Relaxed structures: In

Films of In with (111) faces were cut to different thicknesses. Each has the bulk's composition, and bare surfaces. The in-plane lattice was held at the bulk's, and all atoms relaxed.

The (111) surface of In (Im-3m), 6.4 Å film, relaxed in PBEsol (VASP):
6
Lattice="5.2641 0 0 -2.6321 4.5589 0 0 0 18.3541" pbc="T T F"
In 2.632 1.52 6.721
In 0 3.039 7.544
In 0 0 8.4
In 2.632 1.52 9.954
In 0 3.039 10.81
In 0 0 11.633

The (111) surface of In (Im-3m), 8.6 Å film, relaxed in PBEsol (VASP):
8
Lattice="5.2641 0 0 -2.6321 4.5589 0 0 0 20.4958" pbc="T T F"
In 2.632 1.52 6.689
In 0 3.039 7.501
In 0 0 8.609
In 2.632 1.52 9.816
In 0 3.039 10.68
In 0 0 11.887
In 2.632 1.52 12.995
In 0 3.039 13.807

The (111) surface of In (Im-3m), 10.7 Å film, relaxed in PBEsol (VASP):
10
Lattice="5.2641 0 0 -2.6321 4.5589 0 0 0 22.6374" pbc="T T F"
In 2.632 1.52 6.85
In 0 3.039 7.719
In 0 0 8.572
In 2.632 1.52 9.851
In 0 3.039 10.876
In 0 0 11.762
In 2.632 1.52 12.787
In 0 3.039 14.066
In 0 0 14.919
In 2.632 1.52 15.788
